Cubic CsKLiAlH6 from first principles

CsKLiAlH6 was derived from Rb2LiAlH6 (Fm-3m) by replacing Rb by K, then replacing 50% of the K by Cs in an ordered pattern.

Method
VASP relaxed the cell in PBEsol, with PBE PAW potentials (H, Li_sv, Al, K_sv, Cs_sv), a 520 eV cutoff, Gaussian smearing of 0.02 eV. A copy was also relaxed with the hybrid HSE06 (VASP) and the machine-learned potential SevenNet-0+D3(BJ).

Computing times, on virtual CPUs of a shared Intel Xeon server
Method | k-points | One run
PBEsol (VASP) | 5×5×5 | not given
r2SCAN (GPAW) | 5×5×5 | 50 s on 2 CPUs
MGGAC (VASP) | 5×5×5 | not given
TPSSh (VASP) | 3×3×3 | not given
HSE06 (VASP) | 3×3×3 | not given
RPA@r2SCAN (VASP) | n/a | not given
SevenNet-0+D3(BJ) | n/a | under 1 s on 1 CPU
One run is the wall time to compute the 10-atom cell from scratch, at fixed geometry with those k-points, plus any analysis of its bands, orbitals and charges, which differs between methods. Semilocal runs correct the energies, forces and stresses of TPSSh (VASP) and HSE06 (VASP) for a coarse k-mesh, and a single run's time leaves them out. The RPA's time for a cell covers about twenty starts of its program, on the primitive cell and several k-meshes, which count as one run.

The HSE06 k-mesh is coarse, which can put its gap about 0.05 eV off.

Properties
Band gap (eV): PBEsol gives 2.16, HSE06 gives 3.24
Formation energy (eV/atom): PBEsol gives −0.278, HSE06 gives −0.256, SevenNet-0+D3(BJ) gives −0.340
Volume per atom (Å³): PBEsol gives 13.06, HSE06 gives 13.54, SevenNet-0+D3(BJ) gives 12.59
Mean static permittivity: PBEsol gives 12.9
Bulk modulus (GPa): PBEsol gives 30, HSE06 gives 28, SevenNet-0+D3(BJ) gives 21
Harmonic-mean electron mass (m_e): PBEsol gives 0.459, HSE06 gives 0.444

In PBEsol the gap is indirect; the valence edge is mainly H s; the conduction edge is mainly Al s and Li s.

Stability
At 0 K, PBEsol finds no imaginary vibration at the zone centre. The RPA's numerical error is about 5 meV per atom in a crystal with a clear gap and 15 in one without, or at times three times that, so it doesn't resolve smaller differences. In RPA@r2SCAN (VASP), at the PBEsol geometry and so with some strain energy, this crystal's formation energy from the elements is −0.323 eV/atom.

Structure
data_CsKLiAlH6
_symmetry_space_group_name_H-M 'F-43m'
_symmetry_Int_Tables_number 216
_cell_length_a 8.054
_cell_length_b 8.054
_cell_length_c 8.054
_cell_angle_alpha 90
_cell_angle_beta 90
_cell_angle_gamma 90
loop_
_atom_site_label
_atom_site_fract_x
_atom_site_fract_y
_atom_site_fract_z
H1 0 0 0.2765
Li1 0 0 0
Al1 0 0 0.5
Cs1 0.25 0.25 0.75
K1 0.25 0.25 0.25

Li has 6 H at 2.23 Å; Al has 6 H at 1.80 Å.